P4Se4Br3Cl (Cm)

This crystal was modelled from SbSeCl (P63mc) by replacing 75% of the Cl by Br in an ordered pattern, then replacing Sb by P.

Method
The geometry is from r2SCAN+D3(BJ) (our DFT code, 500 eV cutoff) under symmetry constraints. Single-point runs followed with the hybrid HSE06+D3(BJ) (VASP). Values from rVV10 (our DFT code) follow a separate relaxation.

Computing times, on virtual CPUs of a shared AMD EPYC server
Method | k-points | One run
r2SCAN+D3(BJ) (our DFT code) | 6×4×6 | 2.4 min on 1 CPU
rVV10 (our DFT code) | 6×4×6 | 78 s on 1 CPU
r2SCAN+rVV10 (VASP) | 6×4×6 | not given
TASK (VASP) | 6×4×6 | not given
HISS (our DFT code) | 4×2×4 | 62 s on 2 CPUs
HSE06+D3(BJ) (VASP) | 4×2×4 | not given
One run is the wall time to compute the 12-atom cell from scratch, at fixed geometry with those k-points, plus any analysis of its bands, orbitals and charges, which differs between methods.

A machine-learned potential finds that this structure, once disturbed, distorts and gains at least 6 meV per atom. The formation energy's elemental references include the Br2 molecule and orthorhombic P.

Structure
The crystal is monoclinic (Cm). Its primitive cell in extended XYZ format, in Å:
12
Lattice="-3.5341 0 0 0 6.6691 -0.0749 1.767 -3.1909 -12.8815" pbc="T T T"
Br -1.767 3.309 -11.092
Br -1.767 3.571 -4.687
Br 0 -0.057 -4.696
Cl 0 0.367 -11.312
Se -1.767 -0.878 -7.737
Se 0 2.226 -8.185
Se 0 4.262 -1.338
Se -1.767 1.164 -1.808
P 0 2.073 -0.536
P 0 1.981 -12.63
P 0 4.856 -6.247
P -1.767 1.323 -6.898

Properties
Property | r2SCAN+D3(BJ) | HSE06+D3(BJ) | rVV10
Band gap (eV) | 0.82 | 1.29 | 0.57
Formation energy (eV/atom) | −0.216 | n/a | −0.250
Volume per atom (Å³) | 25.37 | n/a | 25.16
Bulk modulus (GPa) | n/a | n/a | 22

In r2SCAN+D3(BJ) the gap is indirect; the valence edge is mainly Se p and Br p.

Stability
At 0 K, r2SCAN+D3(BJ) finds it unstable, with imaginary vibration at the zone centre (down to 61i cm⁻¹), though rVV10 finds no imaginary vibration at the zone centre.